Crystal record: LuPt2Ge2 (I4/mmm)

LuPt2Ge2 was derived from UPt2Ge2 (I4/mmm) by replacing U by Lu.

How was it computed?
We optimised the atoms and lattice with plane-wave PBEsol in our DFT code, keeping the symmetry. We then ran the hybrid HSE06 (our DFT code) on the result. For comparison we relaxed it with the machine-learned potential PET-OMat-S.

Computing times, on virtual CPUs of a shared AMD EPYC server
Method | k-points | One run
PBEsol (our DFT code) | 8×8×3 | 50 s on 1 CPU
r2SCAN-L (VASP) | 8×8×3 | not given
HSE06 (our DFT code) | 8×8×3 | 74 s on 16 CPUs
PET-OMat-S | n/a | under 1 s on 1 CPU
One run is the wall time to compute the 10-atom cell from scratch, at fixed geometry with those k-points, plus any analysis of its bands, orbitals and charges, which differs between methods.

A machine-learned potential finds that this structure, once disturbed, distorts and gains at least 66 meV per atom. HSE06 tends to make a metal's bands too wide and its moments too large, so a GGA is often nearer to measurement. The density of states is a broadened average over interpolated bands, and can be 20% or more from the value at the Fermi level itself.

Where are the atoms?
The crystal is tetragonal, I4/mmm (No. 139), with a = 4.290 Å, c = 9.735 Å. Its sites are Ge 4e (0, 0, 0.378); Pt 4d (0, 1/2, 1/4); Lu 2a (0, 0, 0).

What does the calculation predict?
Formation energy (eV/atom): PBEsol gives −0.735, PET-OMat-S gives −0.717
Volume per atom (Å³): PBEsol gives 17.91, PET-OMat-S gives 18.65
Density of states within 0.4 eV of E_F (states/eV per atom): PBEsol gives 0.51, HSE06 gives 0.39

It has no band gap in PBEsol. It has none in HSE06 either. r2SCAN in the program VASP has no result, as it relaxes the parent to another structure.

What is known of its stability?
At 0 K, PBEsol finds it unstable, with imaginary vibration at the zone centre (down to 46i cm⁻¹).